Relaxed structures: MoSe2

One point defect at a time was put into MoSe2: Se vacancy; Se interstitial; Mo interstitial. The perfect cell has 24 atoms. Its lattice was held, and the atoms relaxed.

A neutral Se vacancy in MoSe2 (P63/mmc), 24-atom cell, relaxed in rev-vdW-DF2 (VASP):
{"group": "P3m1", "cell": {"a": 6.605, "c": 13.019}, "sites": [["Mo", "1a", 0, 0, 0.2493], ["Mo", "1c", "2/3", "1/3", 0.751], ["Mo", "3d", 0.0001, 0.5, 0.2488], ["Mo", "3d", 0.162, 0.324, 0.7506], ["Se", "1a", 0, 0, 0.6207], ["Se", "1c", "2/3", "1/3", 0.1201], ["Se", "1c", "2/3", "1/3", 0.3777], ["Se", "3d", 0.0057, 0.5029, 0.6234], ["Se", "3d", 0.1663, 0.3326, 0.1201], ["Se", "3d", 0.1668, 0.3336, 0.3779], ["Se", "3d", 0.5006, 0.0013, 0.8791]]}

A neutral Se interstitial in MoSe2 (P63/mmc), 24-atom cell, spin-polarized, relaxed in rev-vdW-DF2 (VASP):
{"group": "P-3m1", "cell": {"a": 6.605, "c": 13.019}, "sites": [["Mo", "2d", "1/3", "2/3", 0.7746], ["Mo", "6i", 0.1675, 0.3349, 0.2309], ["Se", "1b", 0, 0, 0.5], ["Se", "2d", "1/3", "2/3", 0.1035], ["Se", "2d", "1/3", "2/3", 0.3619], ["Se", "6i", 0.1652, 0.3304, 0.8974], ["Se", "6i", 0.1697, 0.3393, 0.6442]]}

A neutral Mo interstitial in MoSe2 (P63/mmc), 24-atom cell, spin-polarized, relaxed in rev-vdW-DF2 (VASP):
{"group": "P-3m1", "cell": {"a": 6.605, "c": 13.019}, "sites": [["Mo", "1b", 0, 0, 0.5], ["Mo", "2d", "1/3", "2/3", 0.7624], ["Mo", "6i", 0.17, 0.34, 0.2407], ["Se", "2d", "1/3", "2/3", 0.1107], ["Se", "2d", "1/3", "2/3", 0.3739], ["Se", "6i", 0.1657, 0.3314, 0.8878], ["Se", "6i", 0.1679, 0.3359, 0.6306]]}
